Trigonal Nb2Mo6C3N5 from first principles

The starting structure is that of MoN (P6_3/mmc), with 1/4 of the Mo replaced by Nb and 3/8 of the N replaced by C in one ordered arrangement.

How was it computed?
We optimised the atoms and lattice with plane-wave r2SCAN in VASP, keeping the symmetry. For comparison we relaxed it with PBEsol (VASP) and the machine-learned potential PET-OMat-S.

Computing times, on virtual CPUs of a shared Intel Xeon server
Method | k-points | One run
r2SCAN (VASP) | 13×13×2 | 4.8 min on 8 CPUs
PBEsol (VASP) | 13×13×2 | 4.6 min on 4 CPUs
HSE06 (VASP) | 12×12×2 | 2.7 h on 16 CPUs
PET-OMat-S | n/a | under 1 s on 1 CPU
One run is the wall time to compute the 16-atom cell from scratch, at fixed geometry with those k-points, plus any analysis of its bands, orbitals and charges, which differs between methods. HSE06 (VASP) takes its exact exchange from every second k-point along each axis.

The formation energy's elemental references include diamond-cubic C. The density of states is a broadened average over interpolated bands, and can be 20% or more from the value at the Fermi level itself. The k-mesh alone can make changes of about 3% in the density of states, so its trend here is hardly resolved.

What does the calculation predict?
Method | Formation energy (eV/atom) | Bulk modulus (GPa) | Density of states within 0.4 eV of E_F (states/eV per atom)
r2SCAN | −0.513 | n/a | 0.31
PBEsol | −0.566 | n/a | 0.32
PET-OMat-S | −0.441 | 325 | n/a

What is known of its stability?
At 0 K, PET-OMat-S finds it unstable, with imaginary vibration in a supercell of 64 atoms (down to 48i cm⁻¹).

Where are the atoms?
data_Nb2Mo6C3N5
_symmetry_space_group_name_H-M 'P3m1'
_symmetry_Int_Tables_number 156
_cell_length_a 2.9
_cell_length_b 2.9
_cell_length_c 22.905
_cell_angle_alpha 90
_cell_angle_beta 90
_cell_angle_gamma 120
loop_
_atom_site_label
_atom_site_fract_x
_atom_site_fract_y
_atom_site_fract_z
C1 0.3333 0.6667 0.1891
C2 0.3333 0.6667 0.6892
C3 0.3333 0.6667 0.5669
N1 0.6667 0.3333 0.3161
N2 0.6667 0.3333 0.4327
N3 0.3333 0.6667 0.059
N4 0.6667 0.3333 0.8165
N5 0.6667 0.3333 0.9332
Nb1 0 0 0.1239
Nb2 0 0 0.5012
Mo1 0 0 0.374
Mo2 0 0 0.2488
Mo3 0 0 0.9984
Mo4 0 0 0.6268
Mo5 0 0 0.8746
Mo6 0 0 0.7496